Relaxed structures: Sn2GeSiO8

In Sn2GeSiO8, a fraction x of the Sn atoms was replaced by Zr. Every composition used one cell of 12 atoms with 2 of these sites, and the atoms and the lattice relaxed.

ZrSnGeSiO8 (Pm), relaxed in PBEsol (VASP):
{"group": "Pm", "cell": {"a": 4.532, "b": 3.026, "c": 9.218, "beta": 90.53}, "sites": [["Ge", "1b", 0.5031, 0.5, 0.7677], ["O", "1a", 0.2667, 0, 0.1257], ["O", "1a", 0.3261, 0, 0.6739], ["O", "1a", 0.6977, 0, 0.34], ["O", "1a", 0.7107, 0, 0.8586], ["O", "1b", 0.1889, 0.5, 0.9005], ["O", "1b", 0.1999, 0.5, 0.4086], ["O", "1b", 0.7871, 0.5, 0.6177], ["O", "1b", 0.8235, 0.5, 0.073], ["Si", "1a", 0.0009, 0, 0.9875], ["Sn", "1a", 0.9986, 0, 0.5151], ["Zr", "1b", 0.4968, 0.5, 0.2318]]}

Zr2GeSiO8 (Pm), unstable to distortion according to a learned potential, relaxed in PBEsol (VASP):
{"group": "Pm", "cell": {"a": 4.541, "b": 3.048, "c": 9.254, "beta": 90.48}, "sites": [["Ge", "1b", 0.5045, 0.5, 0.7695], ["O", "1a", 0.2663, 0, 0.1245], ["O", "1a", 0.322, 0, 0.6762], ["O", "1a", 0.6982, 0, 0.3356], ["O", "1a", 0.711, 0, 0.8611], ["O", "1b", 0.1892, 0.5, 0.9006], ["O", "1b", 0.2018, 0.5, 0.408], ["O", "1b", 0.7818, 0.5, 0.6196], ["O", "1b", 0.825, 0.5, 0.0734], ["Si", "1a", 0.0016, 0, 0.9877], ["Zr", "1a", 0.001, 0, 0.5142], ["Zr", "1b", 0.4977, 0.5, 0.2295]]}
